Relaxed structures: Ge2STe

Biaxial strain was applied to Ge2STe in the (100) plane. Positive strain is tensile. Indices refer to the conventional cell of the ordered crystal (Cm). The atoms and the rest of the lattice relaxed, so that the only stress is the imposed one.

Ge2STe (Cm), relaxed in LDA (VASP):
{"group": "Cm", "cell": {"a": 7.057, "b": 3.957, "c": 6.757, "beta": 109.34}, "sites": [["Ge", "2a", 0.0117, 0, 0.0263], ["Ge", "2a", 0.4972, 0, 0.4713], ["S", "2a", 0.2073, 0.5, 0.2394], ["Te", "2a", 0.2209, 0, 0.742]]}

Ge2STe (Cm), relaxed in PW91 (GPAW):
{"group": "Cm", "cell": {"a": 7.467, "b": 4.03, "c": 6.891, "beta": 108.74}, "sites": [["Ge", "2a", 0.0071, 0.5, 0.4765], ["Ge", "2a", 0.0178, 0, 0.0264], ["S", "2a", 0.1959, 0.5, 0.2355], ["Te", "2a", 0.2161, 0, 0.7405]]}

Ge2STe (Cm), -0.75% biaxial strain in the (100) plane, relaxed in LDA (VASP):
{"group": "Cm", "cell": {"a": 7.101, "b": 3.927, "c": 6.707, "beta": 109.07}, "sites": [["Ge", "2a", 0.0122, 0, 0.027], ["Ge", "2a", 0.4973, 0, 0.4717], ["S", "2a", 0.2068, 0.5, 0.2387], ["Te", "2a", 0.2206, 0, 0.7416]]}

Ge2STe (Cm), -0.75% biaxial strain in the (100) plane, relaxed in PW91 (GPAW):
{"group": "Cm", "cell": {"a": 7.529, "b": 4.0, "c": 6.84, "beta": 108.42}, "sites": [["Ge", "2a", 0.0075, 0.5, 0.4771], ["Ge", "2a", 0.0183, 0, 0.0269], ["S", "2a", 0.1954, 0.5, 0.2348], ["Te", "2a", 0.2159, 0, 0.7402]]}

Ge2STe (Cm), -1.5% biaxial strain in the (100) plane, relaxed in LDA (VASP):
{"group": "Cm", "cell": {"a": 7.148, "b": 3.898, "c": 6.657, "beta": 108.79}, "sites": [["Ge", "2a", 0.0128, 0, 0.0277], ["Ge", "2a", 0.4974, 0, 0.4718], ["S", "2a", 0.2066, 0.5, 0.2384], ["Te", "2a", 0.2202, 0, 0.7412]]}

Ge2STe (Cm), -1.5% biaxial strain in the (100) plane, relaxed in PW91 (GPAW):
{"group": "Cm", "cell": {"a": 7.597, "b": 3.97, "c": 6.788, "beta": 108.13}, "sites": [["Ge", "2a", 0.008, 0.5, 0.4775], ["Ge", "2a", 0.0187, 0, 0.0273], ["S", "2a", 0.1946, 0.5, 0.234], ["Te", "2a", 0.2157, 0, 0.7401]]}

Ge2STe (Cm), -2.25% biaxial strain in the (100) plane, relaxed in LDA (VASP):
{"group": "Cm", "cell": {"a": 7.198, "b": 3.868, "c": 6.606, "beta": 108.53}, "sites": [["Ge", "2a", 0.0134, 0, 0.0282], ["Ge", "2a", 0.4975, 0, 0.4719], ["S", "2a", 0.2061, 0.5, 0.238], ["Te", "2a", 0.22, 0, 0.7409]]}

Ge2STe (Cm), -2.25% biaxial strain in the (100) plane, relaxed in PW91 (GPAW):
{"group": "Cm", "cell": {"a": 7.677, "b": 3.939, "c": 6.736, "beta": 107.81}, "sites": [["Ge", "2a", 0.0087, 0.5, 0.478], ["Ge", "2a", 0.0192, 0, 0.0276], ["S", "2a", 0.1938, 0.5, 0.2335], ["Te", "2a", 0.2153, 0, 0.7399]]}

Ge2STe (Cm), -2.25% biaxial strain in the (100) plane, other dimensions held, relaxed in LDA (VASP):
{"group": "Cm", "cell": {"a": 7.041, "b": 3.868, "c": 6.606, "beta": 108.94}, "sites": [["Ge", "2a", 0.0105, 0, 0.0275], ["Ge", "2a", 0.4937, 0, 0.4704], ["S", "2a", 0.2105, 0.5, 0.2394], ["Te", "2a", 0.2223, 0, 0.7417]]}

Ge2STe (Cm), -2.25% biaxial strain in the (100) plane, other dimensions held, relaxed in PW91 (GPAW):
{"group": "Cm", "cell": {"a": 7.45, "b": 3.939, "c": 6.736, "beta": 108.35}, "sites": [["Ge", "2a", 0.0039, 0.5, 0.4755], ["Ge", "2a", 0.0169, 0, 0.0274], ["S", "2a", 0.1991, 0.5, 0.2358], ["Te", "2a", 0.2171, 0, 0.7403]]}
